Relaxed structures: Ba2MgGa4Al3

One point defect at a time was put into Ba2MgGa4Al3: Ba vacancy; Mg-on-Ba antisite. The perfect cell has 30 atoms. Its lattice was held, and the atoms relaxed.

Ba2MgGa4Al3 (P-4m2), relaxed in r2SCAN:
{"group": "P-4m2", "cell": {"a": 4.574, "c": 11.157}, "sites": [["Al", "1b", 0.5, 0.5, 0], ["Al", "2g", 0, 0.5, 0.3744], ["Ba", "2g", 0, 0.5, 0.741], ["Ga", "1c", 0.5, 0.5, 0.5], ["Ga", "1d", 0, 0, 0.5], ["Ga", "2g", 0, 0.5, 0.1372], ["Mg", "1a", 0, 0, 0]]}

Ba2MgGa4Al3 (P-4m2), relaxed in PBEsol:
{"group": "P-4m2", "cell": {"a": 4.535, "c": 11.026}, "sites": [["Al", "1b", 0.5, 0.5, 0], ["Al", "2g", 0, 0.5, 0.3738], ["Ba", "2g", 0, 0.5, 0.7409], ["Ga", "1c", 0.5, 0.5, 0.5], ["Ga", "1d", 0, 0, 0.5], ["Ga", "2g", 0, 0.5, 0.1378], ["Mg", "1a", 0, 0, 0]]}

A neutral Ba vacancy in Ba2MgGa4Al3 (P-4m2), 30-atom cell, relaxed in r2SCAN:
29
Lattice="4.5738 4.5738 0 -4.5738 9.1476 0 0 0 11.1572" pbc="T T T"
Al 2.268 2.295 0.041
Al -2.287 6.861 0.01
Al 2.306 6.852 0.041
Mg 0.011 0.069 0.068
Mg -0.011 4.505 0.068
Ga 2.287 4.574 1.532
Ga 2.268 9.135 1.536
Ga -2.268 9.16 1.536
Ba 0.009 6.858 2.909
Ba -0.009 11.437 2.909
Al 2.287 4.574 4.098
Al -2.217 4.505 4.151
Al -2.357 9.216 4.151
Ga 2.225 2.328 5.546
Ga 0.042 4.513 5.543
Ga 4.532 4.634 5.543
Ga 2.349 6.819 5.546
Ga -2.287 6.861 5.552
Ga 0 9.148 5.553
Al 0 2.287 7.02
Al 0.013 6.843 6.966
Al -0.013 11.452 6.966
Ba 2.287 4.574 8.298
Ba -2.286 9.149 8.261
Ba 2.286 9.146 8.261
Ga 0 2.287 9.628
Ga 0.007 6.834 9.637
Ga -0.007 11.461 9.637
Mg 0 9.148 11.144

A neutral Ba vacancy in Ba2MgGa4Al3 (P-4m2), 30-atom cell, relaxed in PBEsol:
29
Lattice="4.5345 4.5345 0 -4.5345 9.069 0 0 0 11.0262" pbc="T T T"
Al 2.256 2.273 0.031
Al -2.267 6.802 0.006
Al 2.278 6.796 0.031
Mg 0.015 0.058 0.061
Mg -0.015 4.476 0.061
Ga 2.267 4.535 1.512
Ga -2.242 9.077 1.523
Ga 2.242 9.061 1.523
Ba 0.01 6.8 2.877
Ba -0.01 11.338 2.877
Al -2.202 4.472 4.104
Al 2.267 4.535 4.053
Al -2.332 9.132 4.104
Ga 2.216 2.306 5.487
Ga 0.039 4.485 5.486
Ga 4.495 4.584 5.486
Ga -2.267 6.802 5.487
Ga 2.319 6.763 5.487
Ga 0 9.069 5.488
Al 0 2.267 6.945
Al 0.011 6.787 6.895
Al -0.011 11.351 6.895
Ba -2.266 4.531 8.164
Ba 2.267 4.535 8.2
Ba -2.268 9.072 8.164
Ga 0 2.267 9.511
Ga 0.005 6.774 9.513
Ga -0.005 11.364 9.513
Mg 0 9.069 11.004

A neutral Mg-on-Ba antisite in Ba2MgGa4Al3 (P-4m2), 30-atom cell, relaxed in r2SCAN:
30
Lattice="4.5738 4.5738 0 -4.5738 9.1476 0 0 0 11.1572" pbc="T T T"
Mg -0.003 0.041 0.039
Al 2.273 2.302 0.031
Mg 0.003 4.532 0.039
Al 2.301 6.845 0.031
Al -2.287 6.861 0.004
Mg 0 9.148 0.009
Ga 2.287 4.574 1.56
Ga 2.308 9.076 1.565
Ga -2.308 9.219 1.565
Mg 0 2.287 2.809
Ba -0.012 6.853 2.918
Ba 0.012 11.442 2.918
Al 2.287 4.574 4.113
Al -2.224 4.501 4.163
Al -2.349 9.22 4.163
Ga -2.287 6.861 5.547
Ga 2.213 2.329 5.552
Ga 0.039 4.498 5.553
Ga 4.535 4.65 5.553
Ga 2.36 6.819 5.552
Ga 0 9.148 5.556
Al 0 2.287 7.032
Al 0.008 6.844 6.951
Al -0.008 11.451 6.951
Ba 2.287 4.574 8.298
Ba -2.28 9.148 8.257
Ba 2.28 9.148 8.257
Ga 0 2.287 9.633
Ga -0.004 6.851 9.633
Ga 0.004 11.444 9.633

A neutral Mg-on-Ba antisite in Ba2MgGa4Al3 (P-4m2), 30-atom cell, relaxed in PBEsol:
30
Lattice="4.5345 4.5345 0 -4.5345 9.069 0 0 0 11.0262" pbc="T T T"
Mg -0.001 0.037 0.036
Al 2.255 2.279 0.023
Mg 0.001 4.497 0.036
Al -2.267 6.802 0.004
Al 2.279 6.79 0.023
Mg 0 9.069 -0.001
Ga 2.267 4.535 1.541
Ga 2.277 9.016 1.541
Ga -2.277 9.122 1.541
Mg 0 2.267 2.836
Ba -0.003 6.791 2.879
Ba 0.003 11.347 2.879
Al -2.221 4.481 4.11
Al 2.267 4.535 4.074
Al -2.314 9.123 4.11
Ga -0.025 0.062 5.49
Ga 2.207 2.294 5.489
Ga 0.025 4.472 5.49
Ga -2.267 6.802 5.484
Ga 2.328 6.775 5.489
Ga 0 9.069 5.493
Al 0 2.267 6.95
Al 0.005 6.79 6.88
Al -0.005 11.349 6.88
Ba 2.267 4.535 8.187
Ba -2.265 9.073 8.162
Ba 2.265 9.065 8.162
Ga 0 2.267 9.513
Ga -0.003 6.789 9.507
Ga 0.003 11.349 9.507
